Relaxed structures: NaTl3Br4

In NaTl3Br4, a fraction x of the Tl atoms was replaced by K. Every composition used one cell of 8 atoms with 3 of these sites, and the atoms and the lattice relaxed.

NaTl3Br4 (Cmmm), relaxed in LAK (VASP):
{"group": "Cmmm", "cell": {"a": 9.399, "b": 13.225, "c": 4.655}, "sites": [["Br", "4h", 0.2261, 0, 0.5], ["Br", "4i", 0, 0.2337, 0], ["Na", "2a", 0, 0, 0], ["Tl", "2b", 0, 0.5, 0], ["Tl", "4f", 0.25, 0.25, 0.5]]}

NaTl3Br4 (Cmmm), relaxed in MS1 (VASP):
{"group": "Cmmm", "cell": {"a": 9.324, "b": 13.144, "c": 4.649}, "sites": [["Br", "4h", 0.2295, 0, 0.5], ["Br", "4i", 0, 0.2361, 0], ["Na", "2a", 0, 0, 0], ["Tl", "2b", 0, 0.5, 0], ["Tl", "4f", 0.25, 0.25, 0.5]]}

NaTl3Br4 (Cmmm), relaxed in LDA (CP2K):
{"group": "Cmmm", "cell": {"a": 9.026, "b": 12.674, "c": 4.453}, "sites": [["Br", "4h", 0.2296, 0, 0.5], ["Br", "4i", 0, 0.2381, 0], ["Na", "2a", 0, 0, 0], ["Tl", "2b", 0, 0.5, 0], ["Tl", "4f", 0.25, 0.25, 0.5]]}

NaKTl2Br4 (Cmmm), relaxed in PBEsol (our DFT code):
{"group": "Cmmm", "cell": {"a": 9.115, "b": 12.852, "c": 4.544}, "sites": [["Br", "4h", 0.2331, 0, 0.5], ["Br", "4i", 0, 0.2397, 0], ["K", "2b", 0, 0.5, 0], ["Na", "2a", 0, 0, 0], ["Tl", "4f", 0.25, 0.25, 0.5]]}

NaKTl2Br4 (Cmmm), relaxed in LAK (VASP):
{"group": "Cmmm", "cell": {"a": 9.319, "b": 13.153, "c": 4.659}, "sites": [["Br", "4h", 0.2342, 0, 0.5], ["Br", "4i", 0, 0.2375, 0], ["K", "2b", 0, 0.5, 0], ["Na", "2a", 0, 0, 0], ["Tl", "4f", 0.25, 0.25, 0.5]]}

NaKTl2Br4 (Cmmm), relaxed in MS1 (VASP):
{"group": "Cmmm", "cell": {"a": 9.279, "b": 13.119, "c": 4.665}, "sites": [["Br", "4h", 0.2329, 0, 0.5], ["Br", "4i", 0, 0.2376, 0], ["K", "2b", 0, 0.5, 0], ["Na", "2a", 0, 0, 0], ["Tl", "4f", 0.25, 0.25, 0.5]]}

NaKTl2Br4 (Cmmm), relaxed in LDA (CP2K):
{"group": "Cmmm", "cell": {"a": 8.976, "b": 12.654, "c": 4.472}, "sites": [["Br", "4h", 0.2338, 0, 0.5], ["Br", "4i", 0, 0.2401, 0], ["K", "2b", 0, 0.5, 0], ["Na", "2a", 0, 0, 0], ["Tl", "4f", 0.25, 0.25, 0.5]]}

NaK2TlBr4 (Cmmm), relaxed in PBEsol (our DFT code):
{"group": "Cmmm", "cell": {"a": 9.099, "b": 12.792, "c": 4.508}, "sites": [["Br", "4h", 0.2316, 0, 0.5], ["Br", "4i", 0, 0.2403, 0], ["K", "4f", 0.25, 0.25, 0.5], ["Na", "2a", 0, 0, 0], ["Tl", "2b", 0, 0.5, 0]]}

NaK2TlBr4 (Cmmm), relaxed in LAK (VASP):
{"group": "Cmmm", "cell": {"a": 9.24, "b": 12.916, "c": 4.53}, "sites": [["Br", "4h", 0.2242, 0, 0.5], ["Br", "4i", 0, 0.2365, 0], ["K", "4f", 0.25, 0.25, 0.5], ["Na", "2a", 0, 0, 0], ["Tl", "2b", 0, 0.5, 0]]}

NaK2TlBr4 (Cmmm), relaxed in LDA (CP2K):
{"group": "Cmmm", "cell": {"a": 8.934, "b": 12.561, "c": 4.416}, "sites": [["Br", "4h", 0.2293, 0, 0.5], ["Br", "4i", 0, 0.2399, 0], ["K", "4f", 0.25, 0.25, 0.5], ["Na", "2a", 0, 0, 0], ["Tl", "2b", 0, 0.5, 0]]}

NaK3Br4 (Cmmm), relaxed in PBEsol (our DFT code):
{"group": "Cmmm", "cell": {"a": 9.07, "b": 12.804, "c": 4.525}, "sites": [["Br", "4h", 0.2338, 0, 0.5], ["Br", "4i", 0, 0.2408, 0], ["K", "2b", 0, 0.5, 0], ["K", "4f", 0.25, 0.25, 0.5], ["Na", "2a", 0, 0, 0]]}

NaK3Br4 (Cmmm), relaxed in LAK (VASP):
{"group": "Cmmm", "cell": {"a": 9.112, "b": 12.822, "c": 4.52}, "sites": [["Br", "4h", 0.2329, 0, 0.5], ["Br", "4i", 0, 0.2405, 0], ["K", "2b", 0, 0.5, 0], ["K", "4f", 0.25, 0.25, 0.5], ["Na", "2a", 0, 0, 0]]}

NaK3Br4 (Cmmm), relaxed in MS1 (VASP):
{"group": "Cmmm", "cell": {"a": 9.194, "b": 13.023, "c": 4.628}, "sites": [["Br", "4h", 0.2331, 0, 0.5], ["Br", "4i", 0, 0.2397, 0], ["K", "2b", 0, 0.5, 0], ["K", "4f", 0.25, 0.25, 0.5], ["Na", "2a", 0, 0, 0]]}

NaK3Br4 (Cmmm), relaxed in LDA (CP2K):
{"group": "Cmmm", "cell": {"a": 8.878, "b": 12.535, "c": 4.426}, "sites": [["Br", "4h", 0.2341, 0, 0.5], ["Br", "4i", 0, 0.2415, 0], ["K", "2b", 0, 0.5, 0], ["K", "4f", 0.25, 0.25, 0.5], ["Na", "2a", 0, 0, 0]]}
